Relaxed structures: MnF2

In MnF2, one Mn atom in 8 was replaced by Fe, Ga or Bi. All runs used one cell of 24 atoms, in which the atoms and the lattice relaxed.

Fe substituting for Mn in MnF2 (P42/mnm), 1 in 8, spin-polarized, relaxed in r2SCAN:
{"group": "Immm", "cell": {"a": 6.841, "b": 6.857, "c": 13.177}, "sites": [["F", "4e", 0.204, 0, 0], ["F", "4f", 0.1968, 0, 0.5], ["F", "8l", 0, 0.3029, 0.125], ["F", "8l", 0, 0.3049, 0.3759], ["F", "8m", 0.1957, 0, 0.2499], ["Fe", "2b", 0, 0.5, 0.5], ["Mn", "2d", 0, 0.5, 0], ["Mn", "4i", 0, 0, 0.125], ["Mn", "4i", 0, 0, 0.3756], ["Mn", "4j", 0, 0.5, 0.2512]]}

Ga substituting for Mn in MnF2 (P42/mnm), 1 in 8, spin-polarized, relaxed in r2SCAN:
{"group": "Immm", "cell": {"a": 6.895, "b": 6.909, "c": 13.18}, "sites": [["F", "4e", 0.1954, 0, 0], ["F", "4f", 0.1961, 0, 0.5], ["F", "8l", 0, 0.3023, 0.3734], ["F", "8l", 0, 0.3033, 0.1247], ["F", "8m", 0.1959, 0, 0.2504], ["Ga", "2b", 0, 0.5, 0.5], ["Mn", "2d", 0, 0.5, 0], ["Mn", "4i", 0, 0, 0.1258], ["Mn", "4i", 0, 0, 0.3752], ["Mn", "4j", 0, 0.5, 0.2492]]}

Ga substituting for Mn in MnF2 (P42/mnm), 1 in 8, spin-polarized, relaxed in PBEsol:
{"group": "Immm", "cell": {"a": 6.889, "b": 6.9, "c": 13.083}, "sites": [["F", "4e", 0.1944, 0, 0], ["F", "4f", 0.1967, 0, 0.5], ["F", "8l", 0, 0.2996, 0.3724], ["F", "8l", 0, 0.3024, 0.1247], ["F", "8m", 0.1967, 0, 0.25], ["Ga", "2b", 0, 0.5, 0.5], ["Mn", "2d", 0, 0.5, 0], ["Mn", "4i", 0, 0, 0.1258], ["Mn", "4i", 0, 0, 0.3749], ["Mn", "4j", 0, 0.5, 0.2492]]}

Bi substituting for Mn in MnF2 (P42/mnm), 1 in 8, spin-polarized, relaxed in r2SCAN:
{"group": "Immm", "cell": {"a": 6.882, "b": 6.992, "c": 13.705}, "sites": [["Bi", "2b", 0, 0.5, 0.5], ["F", "4g", 0, 0.1934, 0], ["F", "4h", 0, 0.1758, 0.5], ["F", "8l", 0, 0.1946, 0.2488], ["F", "8m", 0.1976, 0.5, 0.1189], ["F", "8m", 0.2009, 0.5, 0.3494], ["Mn", "2d", 0, 0.5, 0], ["Mn", "4i", 0, 0, 0.125], ["Mn", "4i", 0, 0, 0.3682], ["Mn", "4j", 0, 0.5, 0.2374]]}

Bi substituting for Mn in MnF2 (P42/mnm), 1 in 8, spin-polarized, relaxed in PBEsol (doubtful):
{"group": "Immm", "cell": {"a": 6.846, "b": 6.983, "c": 13.616}, "sites": [["Bi", "2b", 0, 0.5, 0.5], ["F", "4g", 0, 0.195, 0], ["F", "4h", 0, 0.1755, 0.5], ["F", "8l", 0, 0.1946, 0.2484], ["F", "8m", 0.1979, 0.5, 0.1194], ["F", "8m", 0.1985, 0.5, 0.3503], ["Mn", "2d", 0, 0.5, 0], ["Mn", "4i", 0, 0, 0.1244], ["Mn", "4i", 0, 0, 0.3676], ["Mn", "4j", 0, 0.5, 0.237]]}
